Relaxed structures: In4AlP4As

In In4AlP4As, one Al atom in 5 was replaced by Si or Zn. All runs used one cell of 50 atoms, in which the atoms and the lattice relaxed.

In4AlP4As (I-4m2), relaxed in r2SCAN+rVV10:
{"group": "I-4m2", "cell": {"a": 4.123, "c": 29.235}, "sites": [["Al", "2a", 0, 0, 0], ["As", "2d", 0, 0.5, 0.75], ["In", "4e", 0, 0, 0.1958], ["In", "4e", 0, 0, 0.406], ["P", "4f", 0, 0.5, 0.1449], ["P", "4f", 0, 0.5, 0.5426]]}

In4AlP4As (I-4m2), relaxed in HSE06:
{"group": "I-4m2", "cell": {"a": 4.136, "c": 29.3}, "sites": [["Al", "2a", 0, 0, 0], ["As", "2d", 0, 0.5, 0.75], ["In", "4e", 0, 0, 0.1957], ["In", "4e", 0, 0, 0.406], ["P", "4f", 0, 0.5, 0.1449], ["P", "4f", 0, 0.5, 0.5427]]}

Si substituting for Al in In4AlP4As (I-4m2), 1 in 5, relaxed in r2SCAN:
{"group": "I-4", "cell": {"a": 9.26, "c": 29.295}, "sites": [["Al", "8g", 0.1021, 0.3, 0.4993], ["As", "2c", 0, 0.5, 0.25], ["As", "8g", 0.1, 0.7994, 0.7498], ["In", "4e", 0, 0, 0.1962], ["In", "4e", 0, 0, 0.4064], ["In", "8g", 0.0973, 0.2999, 0.0939], ["In", "8g", 0.0982, 0.2994, 0.3044], ["In", "8g", 0.0996, 0.3008, 0.6954], ["In", "8g", 0.1024, 0.2986, 0.9063], ["P", "4f", 0, 0.5, 0.0422], ["P", "4f", 0, 0.5, 0.6436], ["P", "8g", 0.0961, 0.8079, 0.9587], ["P", "8g", 0.098, 0.7991, 0.5421], ["P", "8g", 0.1004, 0.7998, 0.1452], ["P", "8g", 0.1017, 0.7998, 0.356], ["Si", "2a", 0, 0, 0]]}

Si substituting for Al in In4AlP4As (I-4m2), 1 in 5, relaxed in PBEsol:
{"group": "I-4", "cell": {"a": 9.228, "c": 29.149}, "sites": [["Al", "8g", 0.1028, 0.3, 0.4992], ["As", "2c", 0, 0.5, 0.25], ["As", "8g", 0.1001, 0.7993, 0.7498], ["In", "4e", 0, 0, 0.1961], ["In", "4e", 0, 0, 0.4064], ["In", "8g", 0.0972, 0.2999, 0.0938], ["In", "8g", 0.098, 0.2993, 0.3045], ["In", "8g", 0.0995, 0.3008, 0.6952], ["In", "8g", 0.1025, 0.2985, 0.9064], ["P", "4f", 0, 0.5, 0.0422], ["P", "4f", 0, 0.5, 0.6435], ["P", "8g", 0.096, 0.8082, 0.9586], ["P", "8g", 0.0975, 0.7988, 0.5421], ["P", "8g", 0.1004, 0.7998, 0.1452], ["P", "8g", 0.1018, 0.7999, 0.356], ["Si", "2a", 0, 0, 0]]}

Si substituting for Al in In4AlP4As (I-4m2), 1 in 5, relaxed in r2SCAN+rVV10:
{"group": "I-4", "cell": {"a": 9.23, "c": 29.158}, "sites": [["Al", "8g", 0.102, 0.2999, 0.4993], ["As", "2c", 0, 0.5, 0.25], ["As", "8g", 0.1, 0.7994, 0.7498], ["In", "4e", 0, 0, 0.1962], ["In", "4e", 0, 0, 0.4063], ["In", "8g", 0.0973, 0.2998, 0.0939], ["In", "8g", 0.098, 0.2994, 0.3044], ["In", "8g", 0.0996, 0.3009, 0.6953], ["In", "8g", 0.1024, 0.2985, 0.9063], ["P", "4f", 0, 0.5, 0.0423], ["P", "4f", 0, 0.5, 0.6435], ["P", "8g", 0.0961, 0.808, 0.9587], ["P", "8g", 0.098, 0.7991, 0.5422], ["P", "8g", 0.1003, 0.7998, 0.1452], ["P", "8g", 0.1019, 0.7998, 0.356], ["Si", "2a", 0, 0, 0]]}

Si substituting for Al in In4AlP4As (I-4m2), 1 in 5, relaxed in HSE06:
{"group": "I-4", "cell": {"a": 9.26, "c": 29.171}, "sites": [["Al", "8g", 0.1013, 0.3, 0.4995], ["As", "2c", 0, 0.5, 0.25], ["As", "8g", 0.1, 0.7994, 0.7498], ["In", "4e", 0, 0, 0.196], ["In", "4e", 0, 0, 0.4065], ["In", "8g", 0.0977, 0.2998, 0.0936], ["In", "8g", 0.0985, 0.2996, 0.3045], ["In", "8g", 0.0998, 0.3008, 0.6953], ["In", "8g", 0.102, 0.2987, 0.9066], ["P", "4f", 0, 0.5, 0.0422], ["P", "4f", 0, 0.5, 0.6435], ["P", "8g", 0.0967, 0.8066, 0.9587], ["P", "8g", 0.0989, 0.7996, 0.5423], ["P", "8g", 0.1002, 0.8, 0.1449], ["P", "8g", 0.1015, 0.7997, 0.356], ["Si", "2a", 0, 0, 0]]}

Zn substituting for Al in In4AlP4As (I-4m2), 1 in 5, relaxed in r2SCAN:
{"group": "I-4", "cell": {"a": 9.246, "c": 29.344}, "sites": [["Al", "8g", 0.0993, 0.3006, 0.5007], ["As", "2c", 0, 0.5, 0.25], ["As", "8g", 0.1001, 0.8003, 0.7501], ["In", "4e", 0, 0, 0.1952], ["In", "4e", 0, 0, 0.4062], ["In", "8g", 0.0973, 0.2998, 0.9068], ["In", "8g", 0.1, 0.2997, 0.6955], ["In", "8g", 0.1012, 0.3005, 0.3047], ["In", "8g", 0.102, 0.2983, 0.093], ["P", "4f", 0, 0.5, 0.0427], ["P", "4f", 0, 0.5, 0.6452], ["P", "8g", 0.0994, 0.7997, 0.3549], ["P", "8g", 0.0996, 0.8003, 0.1444], ["P", "8g", 0.1007, 0.7981, 0.9577], ["P", "8g", 0.1016, 0.8006, 0.5428], ["Zn", "2a", 0, 0, 0]]}

Zn substituting for Al in In4AlP4As (I-4m2), 1 in 5, relaxed in PBEsol:
{"group": "I-4", "cell": {"a": 9.208, "c": 29.203}, "sites": [["Al", "8g", 0.0997, 0.3008, 0.5008], ["As", "2c", 0, 0.5, 0.25], ["As", "8g", 0.1002, 0.8003, 0.7501], ["In", "4e", 0, 0, 0.195], ["In", "4e", 0, 0, 0.4063], ["In", "8g", 0.0971, 0.2997, 0.9068], ["In", "8g", 0.0999, 0.2997, 0.6954], ["In", "8g", 0.1012, 0.3005, 0.3048], ["In", "8g", 0.1021, 0.2982, 0.093], ["P", "4f", 0, 0.5, 0.0428], ["P", "4f", 0, 0.5, 0.6451], ["P", "8g", 0.0995, 0.7997, 0.355], ["P", "8g", 0.0996, 0.8003, 0.1443], ["P", "8g", 0.1, 0.7996, 0.9579], ["P", "8g", 0.1016, 0.8005, 0.5428], ["Zn", "2a", 0, 0, 0]]}

Zn substituting for Al in In4AlP4As (I-4m2), 1 in 5, relaxed in r2SCAN+rVV10:
{"group": "I-4", "cell": {"a": 9.214, "c": 29.243}, "sites": [["Al", "8g", 0.0994, 0.3006, 0.5007], ["As", "2c", 0, 0.5, 0.25], ["As", "8g", 0.1002, 0.8003, 0.7501], ["In", "4e", 0, 0, 0.1952], ["In", "4e", 0, 0, 0.4062], ["In", "8g", 0.0973, 0.2997, 0.9068], ["In", "8g", 0.1, 0.2997, 0.6955], ["In", "8g", 0.1012, 0.3006, 0.3047], ["In", "8g", 0.102, 0.2982, 0.093], ["P", "4f", 0, 0.5, 0.0427], ["P", "4f", 0, 0.5, 0.6452], ["P", "8g", 0.0994, 0.7996, 0.3549], ["P", "8g", 0.0996, 0.8003, 0.1444], ["P", "8g", 0.1006, 0.7985, 0.9578], ["P", "8g", 0.1016, 0.8006, 0.5428], ["Zn", "2a", 0, 0, 0]]}

Zn substituting for Al in In4AlP4As (I-4m2), 1 in 5, relaxed in HSE06:
{"group": "I-4", "cell": {"a": 9.245, "c": 29.33}, "sites": [["Al", "8g", 0.0987, 0.3004, 0.5008], ["As", "2c", 0, 0.5, 0.25], ["As", "8g", 0.1001, 0.8004, 0.7501], ["In", "4e", 0, 0, 0.195], ["In", "4e", 0, 0, 0.4063], ["In", "8g", 0.0974, 0.3001, 0.9067], ["In", "8g", 0.1, 0.2996, 0.6955], ["In", "8g", 0.1013, 0.3005, 0.3047], ["In", "8g", 0.1021, 0.2987, 0.0931], ["P", "4f", 0, 0.5, 0.0427], ["P", "4f", 0, 0.5, 0.6453], ["P", "8g", 0.0992, 0.7998, 0.3549], ["P", "8g", 0.0996, 0.8003, 0.1443], ["P", "8g", 0.1014, 0.7968, 0.9574], ["P", "8g", 0.1019, 0.8009, 0.5428], ["Zn", "2a", 0, 0, 0]]}
